Relaxed structures: InAlS2

In InAlS2, a fraction x of the S atoms was replaced by Se. Every composition used one cell of 16 atoms with 8 of these sites, and the atoms and the lattice relaxed.

In4Al4Se3S5 (Pm), relaxed in rev-vdW-DF2 (VASP):
{"group": "Pm", "cell": {"a": 7.959, "b": 3.783, "c": 13.431, "beta": 90.05}, "sites": [["Al", "1a", 0.4924, 0, 0.0958], ["Al", "1a", 0.9961, 0, 0.4015], ["Al", "1b", 0.4938, 0.5, 0.9027], ["Al", "1b", 0.9923, 0.5, 0.5955], ["In", "1a", 0.0715, 0, 0.8495], ["In", "1a", 0.5715, 0, 0.6475], ["In", "1b", 0.4242, 0.5, 0.3625], ["In", "1b", 0.9392, 0.5, 0.1435], ["S", "1a", 0.1354, 0, 0.2621], ["S", "1b", 0.3355, 0.5, 0.0512], ["S", "1b", 0.3625, 0.5, 0.761], ["S", "1b", 0.8385, 0.5, 0.4458], ["S", "1b", 0.8606, 0.5, 0.7371], ["Se", "1a", 0.1737, 0, 0.5543], ["Se", "1a", 0.6385, 0, 0.2443], ["Se", "1a", 0.6745, 0, 0.9458]]}

InAlSeS (Pnma), relaxed in rev-vdW-DF2 (VASP):
{"group": "Pnma", "cell": {"a": 8.031, "b": 3.764, "c": 13.384}, "sites": [["Al", "4c", 0.0005, 0.25, 0.405], ["In", "4c", 0.0619, 0.25, 0.8649], ["S", "4c", 0.1564, 0.25, 0.5535], ["Se", "4c", 0.1519, 0.25, 0.2583]]}

In4Al4Se7S (Pm), relaxed in rev-vdW-DF2 (VASP):
{"group": "Pm", "cell": {"a": 8.1, "b": 3.846, "c": 13.746, "beta": 90.6}, "sites": [["Al", "1a", 0.0061, 0, 0.408], ["Al", "1a", 0.4977, 0, 0.0956], ["Al", "1b", 0.0088, 0.5, 0.5959], ["Al", "1b", 0.4985, 0.5, 0.9023], ["In", "1a", 0.0773, 0, 0.8542], ["In", "1a", 0.5727, 0, 0.6381], ["In", "1b", 0.4244, 0.5, 0.3606], ["In", "1b", 0.9208, 0.5, 0.1483], ["S", "1a", 0.1606, 0, 0.5537], ["Se", "1a", 0.1462, 0, 0.2622], ["Se", "1a", 0.6386, 0, 0.243], ["Se", "1a", 0.674, 0, 0.9474], ["Se", "1b", 0.3224, 0.5, 0.0502], ["Se", "1b", 0.3597, 0.5, 0.7541], ["Se", "1b", 0.8306, 0.5, 0.4475], ["Se", "1b", 0.8615, 0.5, 0.7391]]}

InAlSe2 (Pnma), relaxed in rev-vdW-DF2 (VASP):
{"group": "Pnma", "cell": {"a": 8.11, "b": 3.876, "c": 13.878}, "sites": [["Al", "4c", 0.0019, 0.75, 0.5954], ["In", "4c", 0.0822, 0.25, 0.8543], ["Se", "4c", 0.1364, 0.25, 0.2586], ["Se", "4c", 0.1756, 0.25, 0.5516]]}
